Computed properties of Hf2ZrS2Te4 (C2/m)

This crystal was modelled from Hf2ZrS2Se4 (C2/m; itself made from HfSe2 by substitution) by replacing Se by Te.

We optimised the atoms and lattice with plane-wave r2SCAN+D3(BJ) in our DFT code, keeping the symmetry. For comparison we relaxed it with rVV10 (our DFT code).

Computing times, on virtual CPUs of a shared AMD EPYC server
Method | k-points | One run
r2SCAN+D3(BJ) (our DFT code) | 9×9×4 | 1.9 min on 2 CPUs
r2SCAN+D3(BJ) (VASP) | 9×9×4 | not given
rVV10 (our DFT code) | 9×9×4 | 2.2 min on 1 CPU
r2SCAN (VASP) | 9×9×4 | not given
rMS-RPBEl (VASP) | 9×9×4 | not given
HSE06+D3(BJ) (our DFT code) | 9×9×4 | 53 s on 16 CPUs
One run is the wall time to compute the 9-atom cell from scratch, at fixed geometry with those k-points, plus any analysis of its bands, orbitals and charges, which differs between methods.

The formation energy's elemental references include the S8 molecule. The density of states is a broadened average over interpolated bands, and can be 20% or more from the value at the Fermi level itself.

data_Hf2ZrS2Te4
_symmetry_space_group_name_H-M 'C2/m'
_symmetry_Int_Tables_number 12
_cell_length_a 15.047
_cell_length_b 3.86
_cell_length_c 9.277
_cell_angle_alpha 90
_cell_angle_beta 107.5
_cell_angle_gamma 90
loop_
_atom_site_label
_atom_site_fract_x
_atom_site_fract_y
_atom_site_fract_z
S1 0.1547 0 0.5161
Te1 0.2006 0 0.1353
Te2 0.4718 0 0.2159
Zr1 0 0 0
Hf1 0.3285 0 0.6512

Property | r2SCAN+D3(BJ) | rVV10
Formation energy (eV/atom) | −1.296 | −1.083
Volume per atom (Å³) | 28.55 | 29.00
Density of states within 0.4 eV of E_F (states/eV per atom) | 0.18 | 0.24

It has no band gap in r2SCAN+D3(BJ), and the states at the Fermi level are mainly Zr d, Hf d and Te p.